Relaxed structures: TaIr

Films of TaIr were cut with (001), (100), (110) or (101) faces. Each has the bulk's composition, and bare surfaces. Indices refer to the conventional cell of the ordered crystal (I41/amd). On the cubic axes of the simpler crystal in which Ta and Ir aren't told apart, (001) is of the type {100}, (100) is of the type {100}, (110) is of the type {110} and (101) is of the type {210}. The in-plane lattice was held at the bulk's, and all atoms relaxed.

The (001) surface of TaIr (I41/amd), 10.4 Å film, relaxed in r2SCAN (our DFT code):
10
Lattice="3.8957 0 0 0 3.8957 0 0 0 21.2953" pbc="T T F"
Ta 1.948 0 6.323
Ir 0 1.948 6.633
Ta 0 0 8.491
Ir 1.948 1.948 8.619
Ir 1.948 0 10.648
Ta 0 1.948 10.648
Ir 0 0 12.677
Ta 1.948 1.948 12.805
Ir 0 1.948 14.662
Ta 1.948 0 14.973

The (001) surface of TaIr (I41/amd), 10.4 Å film, relaxed in PBEsol (our DFT code):
10
Lattice="3.8898 0 0 0 3.8898 0 0 0 21.2953" pbc="T T F"
Ta 1.945 0 6.387
Ir 0 1.945 6.673
Ta 0 0 8.516
Ir 1.945 1.945 8.636
Ir 1.945 0 10.648
Ta 0 1.945 10.648
Ir 0 0 12.659
Ta 1.945 1.945 12.78
Ir 0 1.945 14.623
Ta 1.945 0 14.908

The (001) surface of TaIr (I41/amd), 10.4 Å film, relaxed in r2SCAN+rVV10 (our DFT code):
10
Lattice="3.8866 0 0 0 3.8866 0 0 0 21.2953" pbc="T T F"
Ta 1.943 0 6.332
Ir 0 1.943 6.643
Ta 0 0 8.5
Ir 1.943 1.943 8.624
Ir 1.943 0 10.648
Ta 0 1.943 10.648
Ir 0 0 12.671
Ta 1.943 1.943 12.796
Ir 0 1.943 14.652
Ta 1.943 0 14.963

The (100) surface of TaIr (I41/amd), 9.7 Å film, relaxed in r2SCAN (our DFT code):
20
Lattice="8.3914 0 0 0 3.8957 0 0 0 20.7815" pbc="T T F"
Ta 2.247 0 6.565
Ta 8.242 1.948 6.565
Ir 6.313 0 6.653
Ir 4.177 1.948 6.653
Ir 0.065 0 8.383
Ir 2.033 1.948 8.383
Ta 4.173 0 8.458
Ta 6.316 1.948 8.458
Ta 2.089 0 10.391
Ir 6.322 0 10.391
Ta 0.009 1.948 10.391
Ir 4.168 1.948 10.391
Ta 4.173 0 12.323
Ta 6.316 1.948 12.323
Ir 0.065 0 12.399
Ir 2.033 1.948 12.399
Ir 6.313 0 14.129
Ir 4.177 1.948 14.129
Ta 2.247 0 14.217
Ta 8.242 1.948 14.217

The (100) surface of TaIr (I41/amd), 9.7 Å film, relaxed in PBEsol (our DFT code):
20
Lattice="8.2981 0 0 0 3.8898 0 0 0 20.7815" pbc="T T F"
Ta 2.215 0 6.559
Ta 8.158 1.945 6.559
Ir 6.243 0 6.658
Ir 4.13 1.945 6.658
Ir 0.061 0 8.386
Ir 2.013 1.945 8.386
Ta 4.129 0 8.465
Ta 6.243 1.945 8.465
Ta 2.063 0 10.391
Ir 6.255 0 10.391
Ta 0.012 1.945 10.391
Ir 4.118 1.945 10.391
Ta 4.129 0 12.316
Ta 6.243 1.945 12.316
Ir 0.061 0 12.395
Ir 2.013 1.945 12.395
Ir 6.243 0 14.124
Ir 4.13 1.945 14.124
Ta 2.215 0 14.222
Ta 8.158 1.945 14.222

The (100) surface of TaIr (I41/amd), 9.7 Å film, relaxed in r2SCAN+rVV10 (our DFT code):
20
Lattice="8.3592 0 0 0 3.8866 0 0 0 20.7815" pbc="T T F"
Ta 2.234 0 6.564
Ta 8.215 1.943 6.564
Ir 6.287 0 6.656
Ir 4.162 1.943 6.656
Ir 0.061 0 8.39
Ir 2.028 1.943 8.39
Ta 4.158 0 8.463
Ta 6.291 1.943 8.463
Ta 2.08 0 10.391
Ir 6.298 0 10.391
Ta 0.01 1.943 10.391
Ir 4.151 1.943 10.391
Ta 4.158 0 12.319
Ta 6.291 1.943 12.319
Ir 0.061 0 12.392
Ir 2.028 1.943 12.392
Ir 6.287 0 14.126
Ir 4.162 1.943 14.126
Ta 2.234 0 14.217
Ta 8.215 1.943 14.217

The (110) surface of TaIr (I41/amd), 9.6 Å film, relaxed in r2SCAN (our DFT code):
14
Lattice="5.0191 -0.0236 0 -1.9738 4.6148 0 0 0 21.2535" pbc="T T F"
Ta 2.51 -0.012 6.659
Ir -0.987 2.307 6.747
Ir 1.523 2.296 7.784
Ta 0 0 7.854
Ir 2.51 -0.012 9.212
Ta -0.987 2.307 9.272
Ir 0 0 10.627
Ta 1.523 2.296 10.627
Ta 2.51 -0.012 11.981
Ir -0.987 2.307 12.042
Ta 0 0 13.4
Ir 1.523 2.296 13.47
Ir 2.51 -0.012 14.506
Ta -0.987 2.307 14.595

The (110) surface of TaIr (I41/amd), 9.6 Å film, relaxed in PBEsol (our DFT code):
14
Lattice="4.9779 -0.0013 0 -1.9372 4.5855 0 0 0 21.2535" pbc="T T F"
Ta 2.489 -0.001 6.651
Ir -0.969 2.293 6.744
Ir 1.52 2.292 7.798
Ta 0 0 7.852
Ir 2.489 -0.001 9.214
Ta -0.969 2.293 9.275
Ir 0 0 10.627
Ta 1.52 2.292 10.627
Ta 2.489 -0.001 11.979
Ir -0.969 2.293 12.04
Ta 0 0 13.401
Ir 1.52 2.292 13.456
Ir 2.489 -0.001 14.51
Ta -0.969 2.293 14.603

The (110) surface of TaIr (I41/amd), 9.6 Å film, relaxed in r2SCAN+rVV10 (our DFT code):
14
Lattice="5.0021 -0.0201 0 -1.9639 4.6005 0 0 0 21.2535" pbc="T T F"
Ta 2.501 -0.01 6.656
Ir -0.982 2.3 6.75
Ir 1.519 2.29 7.797
Ta 0 0 7.857
Ir 2.501 -0.01 9.213
Ta -0.982 2.3 9.277
Ir 0 0 10.627
Ta 1.519 2.29 10.627
Ta 2.501 -0.01 11.976
Ir -0.982 2.3 12.041
Ta 0 0 13.396
Ir 1.519 2.29 13.456
Ir 2.501 -0.01 14.504
Ta -0.982 2.3 14.598

The (101) surface of TaIr (I41/amd), 10.6 Å film, relaxed in r2SCAN (our DFT code):
12
Lattice="3.8957 0 0 -1.9479 4.6258 0 0 0 22.6869" pbc="T T F"
Ir 0 3.137 6.702
Ta 1.948 1.119 7.238
Ta 1.948 3.678 8.307
Ir 0 1.59 9.022
Ir 0 4.453 10.109
Ta 1.948 2.499 10.891
Ta 0 0.61 11.796
Ir 0 3.282 12.578
Ir 1.948 1.519 13.665
Ta 1.948 4.056 14.38
Ta 0 1.99 15.449
Ir 0 4.597 15.985

The (101) surface of TaIr (I41/amd), 10.6 Å film, relaxed in PBEsol (our DFT code):
12
Lattice="3.8898 0 0 -1.9449 4.5823 0 0 0 22.6869" pbc="T T F"
Ir 0 2.9 6.697
Ta 1.945 0.954 7.276
Ta 1.945 3.582 8.306
Ir 0 1.586 9.096
Ir 0 4.367 10.071
Ta 1.945 2.472 10.903
Ta 0 0.608 11.784
Ir 0 3.295 12.616
Ir 1.945 1.493 13.591
Ta 1.945 4.08 14.38
Ta 0 2.126 15.411
Ir 1.945 0.18 15.99

The (101) surface of TaIr (I41/amd), 10.6 Å film, relaxed in r2SCAN+rVV10 (our DFT code):
12
Lattice="3.8866 0 0 -1.9433 4.6093 0 0 0 22.6869" pbc="T T F"
Ir 0 3.075 6.703
Ta 1.943 1.081 7.25
Ta 1.943 3.653 8.313
Ir 0 1.59 9.047
Ir 0 4.425 10.1
Ta 1.943 2.489 10.895
Ta 0 0.609 11.792
Ir 0 3.282 12.587
Ir 1.943 1.508 13.64
Ta 1.943 4.054 14.374
Ta 0 2.016 15.437
Ir 1.943 0.023 15.984

The (101) surface of TaIr (I41/amd), 10.6 Å film, relaxed in LDA (SIESTA):
12
Lattice="3.8633 0 0 -1.9317 4.5464 0 0 0 22.6869" pbc="T T F"
Ir 0 2.871 6.736
Ta 1.932 0.937 7.308
Ta 1.932 3.547 8.327
Ir 0 1.57 9.121
Ir 0 4.327 10.077
Ta 1.932 2.451 10.906
Ta 0 0.604 11.781
Ir 0 3.275 12.61
Ir 1.932 1.485 13.566
Ta 1.932 4.055 14.36
Ta 0 2.119 15.379
Ir 1.932 0.185 15.951
